Relaxed structures: W3MoS6Se2

In W3MoS6Se2, one Se atom in 4 was replaced by Cl or Te. All runs used one cell of 24 atoms, in which the atoms and the lattice relaxed.

W3MoS6Se2 (Imm2), relaxed in r2SCAN+D3(BJ):
{"group": "Imm2", "cell": {"a": 3.2, "b": 25.238, "c": 5.536}, "sites": [["Mo", "2a", 0, 0, 0.3321], ["S", "4d", 0, 0.0612, 0.6671], ["S", "4d", 0, 0.1894, 0.3334], ["S", "4d", 0, 0.4386, 0.6666], ["Se", "4d", 0, 0.3181, 0.3329], ["W", "2b", 0, 0.5, 0.335], ["W", "4d", 0, 0.25, 0.6665]]}

W3MoS6Se2 (Imm2), relaxed in rVV10:
{"group": "Imm2", "cell": {"a": 3.249, "b": 25.404, "c": 5.619}, "sites": [["Mo", "2b", 0, 0.5, 0.6683], ["S", "4d", 0, 0.0619, 0.3335], ["S", "4d", 0, 0.3111, 0.6663], ["S", "4d", 0, 0.4383, 0.3332], ["Se", "4d", 0, 0.1809, 0.667], ["W", "2a", 0, 0, 0.6651], ["W", "4d", 0, 0.25, 0.3333]]}

W3MoS6Se2 (Imm2), relaxed in r2SCAN+rVV10:
{"group": "Imm2", "cell": {"a": 3.203, "b": 25.4, "c": 5.542}, "sites": [["Mo", "2b", 0, 0.5, 0.6679], ["S", "4d", 0, 0.0611, 0.3335], ["S", "4d", 0, 0.3102, 0.6666], ["S", "4d", 0, 0.4391, 0.3328], ["Se", "4d", 0, 0.1822, 0.6672], ["W", "2a", 0, 0, 0.665], ["W", "4d", 0, 0.25, 0.3335]]}

Cl substituting for Se in W3MoS6Se2 (Imm2), 1 in 4, relaxed in r2SCAN+D3(BJ):
24
Lattice="3.189 -0.004 -5.5127 3.1884 0.0044 5.5124 1.5933 -12.5416 2.7468" pbc="T T T"
W 3.205 -6.282 -1.845
S 3.189 -1.548 -1.838
W 4.782 -12.53 -0.92
Se 4.782 -8.033 -0.919
S 4.783 -4.742 -0.942
S 4.782 -10.973 0.907
W 1.594 -6.284 0.926
W 4.784 -6.285 0.905
S 1.594 -1.535 0.921
S 4.784 -1.534 0.921
Mo 3.188 -12.53 1.819
Mo 6.377 -12.529 1.819
S 3.194 -7.824 1.833
S 6.373 -7.825 1.834
Se 3.179 -4.556 1.837
Se 6.387 -4.553 1.837
S 3.189 -10.978 3.667
S 6.374 -10.977 3.666
W 3.172 -6.281 3.668
S 3.189 -1.542 3.675
W 4.782 -12.528 4.591
Cl 4.777 -7.977 4.597
S 4.782 -4.758 4.586
S 4.782 -10.966 6.416

Cl substituting for Se in W3MoS6Se2 (Imm2), 1 in 4, relaxed in rVV10:
24
Lattice="3.2364 -0.0039 -5.5933 3.2354 0.0046 5.5927 1.6165 -12.6469 2.7868" pbc="T T T"
W 3.247 -6.333 -1.871
S 3.236 -1.572 -1.865
S 4.854 -4.772 -0.957
W 4.853 -12.636 -0.933
Se 4.852 -8.12 -0.934
S 4.853 -11.055 0.92
W 1.618 -6.336 0.939
W 4.855 -6.337 0.919
S 1.617 -1.558 0.934
S 4.854 -1.557 0.934
Mo 3.234 -12.636 1.844
Mo 6.471 -12.635 1.844
S 3.241 -7.9 1.861
S 6.467 -7.9 1.862
Se 3.226 -4.571 1.864
Se 6.482 -4.568 1.863
S 3.236 -11.06 3.719
S 6.468 -11.059 3.719
W 3.223 -6.332 3.722
S 3.236 -1.566 3.728
W 4.852 -12.633 4.659
Cl 4.846 -8.073 4.667
S 4.852 -4.786 4.655
S 4.852 -11.048 6.509

Cl substituting for Se in W3MoS6Se2 (Imm2), 1 in 4, relaxed in r2SCAN+rVV10:
24
Lattice="3.1917 -0.0038 -5.5176 3.1913 0.0043 5.5174 1.5946 -12.6208 2.7497" pbc="T T T"
W 3.209 -6.323 -1.847
S 3.192 -1.549 -1.84
W 4.786 -12.608 -0.92
Se 4.786 -8.076 -0.919
S 4.787 -4.78 -0.942
S 4.786 -11.05 0.908
W 1.596 -6.324 0.929
W 4.788 -6.326 0.906
S 1.595 -1.536 0.922
S 4.788 -1.536 0.922
Mo 3.19 -12.608 1.821
Mo 6.382 -12.607 1.821
S 3.196 -7.867 1.835
S 6.378 -7.868 1.836
Se 3.182 -4.594 1.839
Se 6.392 -4.592 1.839
S 3.192 -11.054 3.671
S 6.38 -11.053 3.671
W 3.173 -6.322 3.671
S 3.192 -1.544 3.678
W 4.786 -12.606 4.596
Cl 4.782 -8.017 4.601
S 4.786 -4.799 4.591
S 4.786 -11.043 6.422

Te substituting for Se in W3MoS6Se2 (Imm2), 1 in 4, relaxed in r2SCAN+D3(BJ):
24
Lattice="3.2131 0.0008 -5.5534 3.2131 -0.0008 5.5534 1.6066 -12.783 2.7786" pbc="T T T"
W 3.213 -0.04 -3.691
W 3.225 -6.331 -1.858
S 3.213 -1.586 -1.851
Se 4.819 -8.054 -0.927
S 4.82 -4.805 -0.919
Mo 1.608 -0.039 -0.933
Mo 4.819 -0.039 -0.933
S 4.82 -11.27 0.926
W 1.606 -6.331 0.938
W 4.819 -6.335 0.925
S 1.608 -1.579 0.929
S 4.819 -1.578 0.929
Se 3.218 -4.613 1.846
Se 6.421 -4.612 1.846
S 3.213 -7.857 1.852
S 6.426 -7.857 1.852
W 3.213 -0.035 1.86
S 3.208 -11.282 3.706
S 6.432 -11.282 3.706
W 3.201 -6.332 3.695
S 3.213 -1.585 3.701
Te 4.82 -8.282 4.626
S 4.819 -4.832 4.628
S 4.82 -11.277 6.486

Te substituting for Se in W3MoS6Se2 (Imm2), 1 in 4, relaxed in rVV10:
24
Lattice="3.2613 0.0002 -5.6351 3.2613 -0.0002 5.6351 1.6308 -12.8775 2.8181" pbc="T T T"
W 3.261 -0.041 -3.747
W 3.273 -6.377 -1.884
S 3.261 -1.611 -1.879
Se 4.892 -8.137 -0.94
S 4.892 -4.828 -0.932
Mo 1.632 -0.04 -0.949
Mo 4.891 -0.04 -0.949
S 4.892 -11.342 0.937
W 4.892 -6.382 0.94
S 1.632 -1.602 0.941
S 4.891 -1.602 0.941
W 1.631 -6.377 0.952
S 3.261 -7.925 1.881
S 6.523 -7.925 1.881
Se 3.266 -4.622 1.874
Se 6.518 -4.622 1.874
W 3.261 -0.036 1.887
S 3.255 -11.355 3.756
S 6.529 -11.355 3.756
W 3.25 -6.377 3.751
S 3.261 -1.609 3.754
Te 4.892 -8.367 4.695
S 4.892 -4.853 4.697
S 4.892 -11.349 6.579

Te substituting for Se in W3MoS6Se2 (Imm2), 1 in 4, relaxed in r2SCAN+rVV10:
24
Lattice="3.2157 0.0009 -5.5581 3.2157 -0.001 5.5581 1.6079 -12.8763 2.7812" pbc="T T T"
W 3.216 -0.041 -3.694
W 3.227 -6.377 -1.86
S 3.216 -1.59 -1.853
Se 4.823 -8.101 -0.928
S 4.824 -4.849 -0.92
Mo 1.609 -0.04 -0.933
Mo 4.823 -0.04 -0.933
S 4.824 -11.363 0.927
W 1.608 -6.377 0.939
W 4.824 -6.38 0.926
S 1.609 -1.582 0.931
S 4.822 -1.582 0.931
Se 3.22 -4.656 1.848
Se 6.427 -4.656 1.848
S 3.216 -7.903 1.854
S 6.431 -7.903 1.854
W 3.216 -0.036 1.862
S 3.211 -11.374 3.71
S 6.437 -11.374 3.71
W 3.204 -6.378 3.698
S 3.216 -1.589 3.704
Te 4.824 -8.331 4.63
S 4.824 -4.876 4.632
S 4.824 -11.369 6.492
